HfTa2TiSi4 (Pmm2)

The starting structure is that of TiSi (Pmm2), with 1/2 of the Ti replaced by Ta and 1/4 of the Ti replaced by Hf in one ordered arrangement.

Method
We optimised the atoms and lattice with plane-wave PBE in GPAW, keeping the symmetry.

Computing times, on virtual CPUs of a shared server
Method | k-points | One run
PBE (GPAW) | 12×5×7 | 3.3 min on 4 CPUs
r2SCAN (VASP) | 12×5×7 | not given
One run is the wall time to compute the 8-atom cell from scratch, at fixed geometry with those k-points, plus any analysis of its bands, orbitals and charges, which differs between methods.

A machine-learned potential finds that this structure, once disturbed, distorts and gains at least 28 meV per atom. The density of states is a broadened average over interpolated bands, and can be 20% or more from the value at the Fermi level itself. The k-mesh alone can make changes of about 3% in the density of states, so its trend here is hardly resolved.

Structure
data_HfTa2TiSi4
_symmetry_space_group_name_H-M 'Pmm2'
_symmetry_Int_Tables_number 25
_cell_length_a 3.021
_cell_length_b 8.409
_cell_length_c 5.135
_cell_angle_alpha 90
_cell_angle_beta 90
_cell_angle_gamma 90
loop_
_atom_site_label
_atom_site_fract_x
_atom_site_fract_y
_atom_site_fract_z
Si1 0 0.2547 0.6422
Si2 0.5 0.2503 0.1222
Ti1 0 0 0.9699
Hf1 0.5 0 0.4691
Ta1 0 0.5 0.9713
Ta2 0.5 0.5 0.4669

Properties
Method | Formation energy (eV/atom) | Volume per atom (Å³) | Density of states at E_F (states/eV per atom)
PBE | −0.345 | 16.31 | 0.46

It has no band gap in PBE, and the states at the Fermi level are mainly Ta d and Ti d. The machine-learned potential PET-MAD-S 1.6 has no result, as it relaxes the crystal to another structure.